Computed properties of GaAl5SbAs5 (Pmm2)

GaAl5SbAs5 was derived from InAl5PAs5 (Pmm2; itself made from AlAs by substitution) by replacing P by Sb, then replacing In by Ga.

We optimised the atoms and lattice with plane-wave HSE06 in VASP, keeping the symmetry. For comparison we relaxed it with r2SCAN (VASP) and the machine-learned potential PET-OMAD-S.

Computing times, on virtual CPUs of a shared AMD EPYC server
Method | k-points | One run
HSE06 (VASP) | 4×4×1 | 7.4 min on 8 CPUs
r2SCAN (VASP) | 6×6×2 | 3.8 min on 2 CPUs
r2SCAN+rVV10 (VASP) | 6×6×2 | 12 min on 2 CPUs
rMS-RPBEl (VASP) | 6×6×2 | 3.2 min on 2 CPUs
B1WC (VASP) | 4×4×1 | 3.5 min on 8 CPUs
PET-OMAD-S | n/a | under 1 s on 1 CPU
One run is the wall time to compute the 12-atom cell from scratch, at fixed geometry with those k-points, plus any analysis of its bands, orbitals and charges, which differs between methods. Semilocal runs correct the energies, forces and stresses of HSE06 (VASP) for a coarse k-mesh, and a single run's time leaves them out.

Spin-orbit coupling is left out of the properties listed below, though the crystal holds Sb. The HSE06 k-mesh is coarse, which can put its gap about 0.05 eV off.

The crystal is orthorhombic (Pmm2). Its primitive cell in extended XYZ format, in Å:
12
Lattice="4.0701 0 0 0 4.0702 0 0 0 17.2372" pbc="T T T"
Al 2.035 2.035 2.986
Al 0 0 5.782
Al 2.035 2.035 8.579
Al 0 0 11.375
Al 2.035 2.035 14.178
Sb 0 2.035 15.808
As 2.035 0 1.592
As 0 2.035 4.384
As 2.035 0 7.181
As 0 2.035 9.978
As 2.035 0 12.776
Ga 0 0 0.184

At 0 K, PET-OMAD-S finds no imaginary vibration in a supercell of 48 atoms.

Band gap (eV): HSE06 gives 1.67, r2SCAN gives 1.34
Formation energy (eV/atom): HSE06 gives −0.545, r2SCAN gives −0.531, PET-OMAD-S gives −0.355
Volume per atom (Å³): HSE06 gives 23.80, r2SCAN gives 23.84, PET-OMAD-S gives 23.79
Bulk modulus (GPa): PET-OMAD-S gives 63

In HSE06 the gap is direct; the valence edge is mainly Sb p and As p. PBEsol+D3(BJ) in the program VASP disagrees on the band gap, giving 0.92 eV.